Relaxed structures: Pt6NiZn2

Films of Pt6NiZn2 were cut with (001) or (010) faces. Each has the bulk's composition, and bare surfaces. Indices refer to the conventional cell of the ordered crystal (Fmmm). On the tetragonal axes of the simpler crystal in which Ni and Zn aren't told apart, (001) is of the type {110} and (010) is of the type {001}. The in-plane lattice was held at the bulk's, and all atoms relaxed.

The (001) surface of Pt6NiZn2 (Fmmm), 11.7 Å film, relaxed in PBEsol:
18
Lattice="3.8671 0 0 -1.9335 5.5937 0 0 0 22.7307" pbc="T T F"
Zn 0 0 6.434
Pt 1.934 1.786 6.587
Pt 0 3.807 6.587
Pt 0 1.755 8.448
Pt 1.934 3.838 8.448
Ni 1.934 0 8.46
Zn 0 0 10.368
Pt 1.934 1.782 10.387
Pt 0 3.811 10.387
Pt 0 1.782 12.344
Pt 1.934 3.811 12.344
Zn 1.934 0 12.363
Ni 0 0 14.271
Pt 1.934 1.755 14.283
Pt 0 3.838 14.283
Pt 0 1.786 16.144
Pt 1.934 3.807 16.144
Zn 1.934 0 16.296

The (001) surface of Pt6NiZn2 (Fmmm), 11.7 Å film, relaxed in r2SCAN:
18
Lattice="3.886 0 0 -1.943 5.6194 0 0 0 22.7307" pbc="T T F"
Zn 0 0 6.407
Pt 1.943 1.783 6.559
Pt 0 3.837 6.559
Ni 1.943 0 8.443
Pt 0 1.755 8.432
Pt 1.943 3.865 8.432
Zn 0 0 10.361
Pt 1.943 1.781 10.382
Pt 0 3.838 10.382
Pt 0 1.781 12.348
Pt 1.943 3.838 12.348
Zn 1.943 0 12.369
Ni 0 0 14.288
Pt 1.943 1.755 14.299
Pt 0 3.865 14.299
Pt 0 1.783 16.172
Pt 1.943 3.837 16.172
Zn 1.943 0 16.324

The (010) surface of Pt6NiZn2 (Fmmm), 11.2 Å film, spin-polarized, relaxed in PBEsol:
18
Lattice="6.1509 0 0 -1.2156 3.6711 0 0 0 22.146" pbc="T T F"
Pt 0 0 6.53
Pt 3.687 1.221 6.529
Pt 1.248 2.45 6.529
Ni -0.608 1.836 8.248
Zn 1.804 0.597 8.265
Zn 3.131 3.074 8.265
Pt 0 0 10.064
Pt 3.7 1.225 10.056
Pt 1.235 2.446 10.056
Pt 1.843 0.61 12.09
Pt -0.608 1.836 12.082
Pt 3.092 3.061 12.09
Ni 0 0 13.898
Zn 3.739 1.238 13.881
Zn 1.196 2.433 13.881
Pt 1.856 0.615 15.617
Pt -0.608 1.836 15.616
Pt 3.079 3.056 15.617

The (010) surface of Pt6NiZn2 (Fmmm), 11.2 Å film, spin-polarized, relaxed in r2SCAN (doubtful):
18
Lattice="6.1853 0.0014 0 -1.2216 3.689 0 0 0 22.146" pbc="T T F"
Pt 0 0 6.499
Pt 3.705 1.227 6.509
Pt 1.259 2.464 6.509
Zn 1.822 0.603 8.248
Ni -0.611 1.845 8.208
Zn 3.141 3.087 8.248
Pt 0 0 10.038
Pt 3.726 1.234 10.047
Pt 1.238 2.457 10.047
Pt 1.849 0.612 12.099
Pt -0.611 1.845 12.108
Pt 3.115 3.078 12.099
Ni 0 0 13.938
Zn 3.752 1.243 13.898
Zn 1.211 2.448 13.898
Pt 1.87 0.619 15.637
Pt -0.611 1.845 15.647
Pt 3.094 3.071 15.637
